Relaxed structures: NbGeC2

The amount of Ta in NbGeC2 was varied, by putting it in place of one Nb atom (site 2 of 4) in cells of 48 and 16 atoms. In each cell the atoms and the lattice relaxed.

NbGeC2 (P3m1), relaxed in rev-vdW-DF2 (CP2K):
{"group": "P3m1", "cell": {"a": 3.324, "c": 22.466}, "sites": [["C", "1a", 0, 0, 0.0905], ["C", "1a", 0, 0, 0.5926], ["C", "1b", "1/3", "2/3", 0.3422], ["C", "1b", "1/3", "2/3", 0.7235], ["C", "1b", "1/3", "2/3", 0.9721], ["C", "1c", "2/3", "1/3", 0.21], ["C", "1c", "2/3", "1/3", 0.4631], ["C", "1c", "2/3", "1/3", 0.8521], ["Ge", "1a", 0, 0, 0.0004], ["Ge", "1b", "1/3", "2/3", 0.8813], ["Ge", "1c", "2/3", "1/3", 0.1194], ["Ge", "1c", "2/3", "1/3", 0.3723], ["Nb", "1a", 0, 0, 0.501], ["Nb", "1b", "1/3", "2/3", 0.2472], ["Nb", "1b", "1/3", "2/3", 0.6289], ["Nb", "1c", "2/3", "1/3", 0.7554]]}

Ta substituting for Nb (site 2 of 4) in NbGeC2 (P3m1), 8.33% Ta, relaxed in r2SCAN (VASP):
{"group": "P31m", "cell": {"a": 5.718, "c": 22.286}, "sites": [["C", "1a", 0, 0, 0.1468], ["C", "1a", 0, 0, 0.5382], ["C", "1a", 0, 0, 0.7909], ["C", "2b", "1/3", "2/3", 0.1462], ["C", "2b", "1/3", "2/3", 0.5382], ["C", "2b", "1/3", "2/3", 0.7909], ["C", "3c", 0, 0.3334, 0.9095], ["C", "3c", 0, 0.3337, 0.4078], ["C", "3c", 0, 0.6667, 0.6577], ["C", "3c", 0, 0.6668, 0.0273], ["C", "3c", 0, 0.6673, 0.2758], ["Ge", "1a", 0, 0, 0.6283], ["Ge", "1a", 0, 0, 0.881], ["Ge", "2b", "1/3", "2/3", 0.6283], ["Ge", "2b", "1/3", "2/3", 0.8809], ["Ge", "3c", 0, 0.3334, 0.9993], ["Ge", "3c", 0, 0.6667, 0.1176], ["Nb", "2b", "1/3", "2/3", 0.2437], ["Nb", "3c", 0, 0.3333, 0.4999], ["Nb", "3c", 0, 0.6667, 0.7537], ["Nb", "3c", 0, 0.6671, 0.371], ["Ta", "1a", 0, 0, 0.2437]]}

Ta substituting for Nb (site 2 of 4) in NbGeC2 (P3m1), 8.33% Ta, relaxed in PBEsol (GPAW):
{"group": "P31m", "cell": {"a": 5.694, "c": 22.199}, "sites": [["C", "1a", 0, 0, 0.1481], ["C", "1a", 0, 0, 0.5371], ["C", "1a", 0, 0, 0.7899], ["C", "2b", "1/3", "2/3", 0.1476], ["C", "2b", "1/3", "2/3", 0.5372], ["C", "2b", "1/3", "2/3", 0.7899], ["C", "3c", 0, 0.3334, 0.9094], ["C", "3c", 0, 0.3346, 0.4075], ["C", "3c", 0, 0.6659, 0.2764], ["C", "3c", 0, 0.6667, 0.6576], ["C", "3c", 0, 0.6668, 0.0278], ["Ge", "1a", 0, 0, 0.6278], ["Ge", "1a", 0, 0, 0.8806], ["Ge", "2b", "1/3", "2/3", 0.6278], ["Ge", "2b", "1/3", "2/3", 0.8806], ["Ge", "3c", 0, 0.3334, 0.9996], ["Ge", "3c", 0, 0.6667, 0.1186], ["Nb", "2b", "1/3", "2/3", 0.2444], ["Nb", "3c", 0, 0.3334, 0.4993], ["Nb", "3c", 0, 0.6667, 0.7529], ["Nb", "3c", 0, 0.668, 0.3711], ["Ta", "1a", 0, 0, 0.2447]]}

Ta substituting for Nb (site 2 of 4) in NbGeC2 (P3m1), 25% Ta, relaxed in r2SCAN (VASP):
16
Lattice="1.6511 2.8599 0 -3.3023 0 0 0 0 22.265" pbc="T T T"
Ge 0 0 0.015
C 0 0 2.015
Ge 0 1.907 2.652
C 0 1.907 4.658
Nb -1.651 0.953 5.485
C -1.651 0.953 7.619
Ge 0 1.907 8.278
C 0 1.907 10.282
Nb 0 0 11.135
C 0 0 13.186
Nb -1.651 0.953 14.001
C -1.651 0.953 16.134
Ta 0 1.907 16.84
C 0 1.907 18.998
Ge -1.651 0.953 19.645
C -1.651 0.953 21.655

Ta substituting for Nb (site 2 of 4) in NbGeC2 (P3m1), 25% Ta, relaxed in PBEsol (GPAW):
16
Lattice="1.6439 2.8472 0 -3.2877 0 0 0 0 22.2027" pbc="T T T"
Ge 0 0 0.011
C 0 0 2.013
Ge 0 1.898 2.652
C 0 1.898 4.665
Nb -1.644 0.949 5.486
C -1.644 0.949 7.598
Ge 0 1.898 8.263
C 0 1.898 10.274
Nb 0 0 11.115
C 0 0 13.15
Nb -1.644 0.949 13.96
C -1.644 0.949 16.068
Ta 0 1.898 16.781
C 0 1.898 18.921
Ge -1.644 0.949 19.573
C -1.644 0.949 21.586

Ta substituting for Nb (site 2 of 4) in NbGeC2 (P3m1), 25% Ta, relaxed in rev-vdW-DF2 (CP2K):
16
Lattice="1.6605 2.876 0 -3.3209 0 0 0 0 22.4397" pbc="T T T"
Ge 0 0 0.001
C 0 0 2.022
Ge 0 1.917 2.674
C 0 1.917 4.707
Nb -1.66 0.959 5.544
C -1.66 0.959 7.679
Ge 0 1.917 8.356
C 0 1.917 10.394
Nb 0 0 11.246
C 0 0 13.304
Nb -1.66 0.959 14.13
C -1.66 0.959 16.271
Ta 0 1.917 16.955
C 0 1.917 19.102
Ge -1.66 0.959 19.768
C -1.66 0.959 21.802
